Sc2Ni6Si (C2/m)

The starting structure is a calculated one from the Alexandria database (agm005752141).

Our DFT code relaxed the cell in r2SCAN, with our DFT code's soft PAW datasets, plane waves to 500 eV, Gaussian smearing of 0.1 eV. That geometry also served for the hybrid HSE06 (our DFT code). A copy was also relaxed with PBEsol (our DFT code) and the machine-learned potential SevenNet-l3i5.

Computing times, on virtual CPUs of a shared AMD EPYC server
Method | k-points | One run
r2SCAN (our DFT code) | 7×7×6 | 80 s on 1 CPU
r2SCAN (VASP) | 7×7×6 | not given
PBEsol (our DFT code) | 7×7×6 | 49 s on 1 CPU
r2SCAN+rVV10 (our DFT code) | 7×7×6 | 53 s on 1 CPU
HSE06 (our DFT code) | 7×7×6 | 82 s on 6 CPUs
SevenNet-l3i5 | n/a | under 1 s on 1 CPU
One run is the wall time to compute the 9-atom cell from scratch, at fixed geometry with those k-points, plus any analysis of its bands, orbitals and charges, which differs between methods.

The properties listed below are for a state with no moment on Ni. HSE06 tends to make a metal's bands too wide and its moments too large, so a GGA is often nearer to measurement. The density of states is a broadened average over interpolated bands, and can be 20% or more from the value at the Fermi level itself.

Formation energy (eV/atom): r2SCAN gives −0.530, PBEsol gives −0.571, SevenNet-l3i5 gives −0.559
Volume per atom (Å³): r2SCAN gives 12.85, PBEsol gives 12.69, SevenNet-l3i5 gives 13.13
Bulk modulus (GPa): PBEsol gives 169, SevenNet-l3i5 gives 154
Density of states at E_F (states/eV per atom): r2SCAN gives 0.54, HSE06 gives 0.33, PBEsol gives 0.56
Shear modulus (GPa): PBEsol gives 61, SevenNet-l3i5 gives 47
Debye temperature from elasticity (K): PBEsol gives 428, SevenNet-l3i5 gives 378
Highest phonon at Γ (cm⁻¹): PBEsol gives 479, SevenNet-l3i5 gives 458

It has no band gap in r2SCAN, and the states at the Fermi level are mainly Ni d. It has none in HSE06 either.

At 0 K, PBEsol finds no imaginary vibration at the zone centre.

The crystal is monoclinic (C2/m). Its primitive cell in extended XYZ format, in Å:
9
Lattice="4.2737 -2.5161 0.0034 4.2737 2.5161 0.0034 -1.2692 0 5.3745" pbc="T T T"
Si 0 0 0
Sc 2.832 0 0.793
Sc 4.446 0 4.588
Ni 0.187 0 3.681
Ni 7.092 0 1.7
Ni 4.982 -1.208 1.758
Ni 2.296 1.208 3.623
Ni 2.296 -1.208 3.623
Ni 4.982 1.208 1.758